Crystal record: Mg4W3TeO16 (C2)

Mg4W3TeO16 was modelled from MgWO4 (P2/c) by replacing 25% of the W by Te in an ordered pattern.

VASP relaxed the cell in HSE06, with PBE PAW potentials (O, Mg, Te_GW, W_sv), a 520 eV cutoff, Gaussian smearing of 0.02 eV, 25% exact exchange screened at 0.2 1/Å, and energies, forces and stresses corrected to twice the k-points along each axis by r2SCAN's change. A copy was also relaxed with r2SCAN (VASP).

Computing times, on virtual CPUs of a shared Intel Xeon server
Method | k-points | One run
HSE06 (VASP) | 2×2×2 | 7.3 min on 16 CPUs
r2SCAN (VASP) | 4×4×4 | 2.5 min on 6 CPUs
RS-DDH (VASP) | 2×2×2 | 5 min on 16 CPUs
One run is the wall time to compute the 24-atom cell from scratch, at fixed geometry with those k-points, plus any analysis of its bands, orbitals and charges, which differs between methods. One run of RS-DDH (VASP) leaves out the run for its permittivity. Semilocal runs correct the energies, forces and stresses of HSE06 (VASP) for a coarse k-mesh, and a single run's time leaves them out.

Spin-orbit coupling is left out of the properties listed below, though the crystal holds Te and W. The HSE06 k-mesh is coarse, which can put its gap about 0.1 eV off.

data_Mg4W3TeO16
_symmetry_space_group_name_H-M 'C2'
_symmetry_Int_Tables_number 5
_cell_length_a 9.378
_cell_length_b 11.326
_cell_length_c 6.741
_cell_angle_alpha 90
_cell_angle_beta 132.78
_cell_angle_gamma 90
loop_
_atom_site_label
_atom_site_fract_x
_atom_site_fract_y
_atom_site_fract_z
O1 0.3077 0.3109 0.357
O2 0.1961 0.3123 0.6521
O3 0.0521 0.4369 0.8462
O4 0.449 0.4349 0.1527
O5 0.486 0.1758 0.1833
O6 0.0161 0.1789 0.8128
O7 0.2324 0.0696 0.6813
O8 0.26 0.0719 0.3077
Mg1 0.2458 0.295 0.0003
Mg2 0 0.4648 0.5
Mg3 0 0.9586 0.5
Te1 0 0.5426 0
W1 0 0.0323 0
W2 0.2423 0.2148 0.494

Method | Band gap (eV) | Formation energy (eV/atom) | Volume per atom (Å³)
HSE06 | 4.70 | −2.279 | 10.95
r2SCAN | 3.46 | −2.473 | 10.95

In HSE06 the gap is indirect; the valence edge is mainly O p; the conduction edge is mainly W d and O p.

At 0 K, the machine-learned potential PET-OMat-S+D3(BJ) finds no imaginary vibration at the zone centre. Its HSE06 energy of mixing from MgWO4 and MgTeO4 in the P2/c structure is −6 meV/atom.